Relaxed structures: SrCa3Pt

One point defect at a time was put into SrCa3Pt: Sr-on-Ca antisite; Sr vacancy; Sr-on-Pt antisite. The perfect cell has 40 atoms. Its lattice was held, and the atoms relaxed.

SrCa3Pt (Pm-3m), relaxed in PBEsol:
{"group": "Pm-3m", "cell": {"a": 5.64}, "sites": [["Ca", "3c", 0, 0.5, 0.5], ["Pt", "1b", 0.5, 0.5, 0.5], ["Sr", "1a", 0, 0, 0]]}

A neutral Sr-on-Ca antisite in SrCa3Pt (Pm-3m), 40-atom cell, relaxed in r2SCAN:
{"group": "P4/mmm", "cell": {"a": 11.427, "c": 11.427}, "sites": [["Ca", "1b", 0, 0, 0.5], ["Ca", "1c", 0.5, 0.5, 0], ["Ca", "1d", 0.5, 0.5, 0.5], ["Ca", "2e", 0, 0.5, 0.5], ["Ca", "2f", 0, 0.5, 0], ["Ca", "8s", 0, 0.2508, 0.2513], ["Ca", "8t", 0.2501, 0.5, 0.2511], ["Pt", "2g", 0, 0, 0.2569], ["Pt", "2h", 0.5, 0.5, 0.2499], ["Pt", "4i", 0, 0.5, 0.2502], ["Sr", "1a", 0, 0, 0], ["Sr", "4j", 0.2535, 0.2535, 0], ["Sr", "4k", 0.25, 0.25, 0.5]]}

A neutral Sr-on-Ca antisite in SrCa3Pt (Pm-3m), 40-atom cell, relaxed in PBEsol:
{"group": "P4/mmm", "cell": {"a": 11.281, "c": 11.281}, "sites": [["Ca", "1b", 0, 0, 0.5], ["Ca", "1c", 0.5, 0.5, 0], ["Ca", "1d", 0.5, 0.5, 0.5], ["Ca", "2e", 0, 0.5, 0.5], ["Ca", "2f", 0, 0.5, 0], ["Ca", "8s", 0, 0.2507, 0.2511], ["Ca", "8t", 0.2501, 0.5, 0.2511], ["Pt", "2g", 0, 0, 0.2565], ["Pt", "2h", 0.5, 0.5, 0.2499], ["Pt", "4i", 0, 0.5, 0.2501], ["Sr", "1a", 0, 0, 0], ["Sr", "4j", 0.2533, 0.2533, 0], ["Sr", "4k", 0.25, 0.25, 0.5]]}

A neutral Sr vacancy in SrCa3Pt (Pm-3m), 40-atom cell, relaxed in r2SCAN:
{"group": "Pm-3m", "cell": {"a": 11.427}, "sites": [["Ca", "12i", 0, 0.2469, 0.2469], ["Ca", "12j", 0.249, 0.249, 0.5], ["Pt", "8g", 0.2495, 0.2495, 0.2495], ["Sr", "1b", 0.5, 0.5, 0.5], ["Sr", "3c", 0, 0.5, 0.5], ["Sr", "3d", 0, 0, 0.5]]}

A neutral Sr vacancy in SrCa3Pt (Pm-3m), 40-atom cell, relaxed in PBEsol:
{"group": "Pm-3m", "cell": {"a": 11.281}, "sites": [["Ca", "12i", 0, 0.2468, 0.2468], ["Ca", "12j", 0.249, 0.249, 0.5], ["Pt", "8g", 0.2496, 0.2496, 0.2496], ["Sr", "1b", 0.5, 0.5, 0.5], ["Sr", "3c", 0, 0.5, 0.5], ["Sr", "3d", 0, 0, 0.5]]}

A neutral Sr-on-Pt antisite in SrCa3Pt (Pm-3m), 40-atom cell, relaxed in r2SCAN:
{"group": "Pm-3m", "cell": {"a": 11.427}, "sites": [["Ca", "6e", 0, 0, 0.2712], ["Ca", "6f", 0.2505, 0.5, 0.5], ["Ca", "12h", 0, 0.2521, 0.5], ["Pt", "1b", 0.5, 0.5, 0.5], ["Pt", "3c", 0, 0.5, 0.5], ["Pt", "3d", 0, 0, 0.5], ["Sr", "1a", 0, 0, 0], ["Sr", "8g", 0.2424, 0.2424, 0.2424]]}

A neutral Sr-on-Pt antisite in SrCa3Pt (Pm-3m), 40-atom cell, relaxed in PBEsol:
{"group": "Pm-3m", "cell": {"a": 11.281}, "sites": [["Ca", "6e", 0, 0, 0.2701], ["Ca", "6f", 0.2504, 0.5, 0.5], ["Ca", "12h", 0, 0.2518, 0.5], ["Pt", "1b", 0.5, 0.5, 0.5], ["Pt", "3c", 0, 0.5, 0.5], ["Pt", "3d", 0, 0, 0.5], ["Sr", "1a", 0, 0, 0], ["Sr", "8g", 0.2422, 0.2422, 0.2422]]}
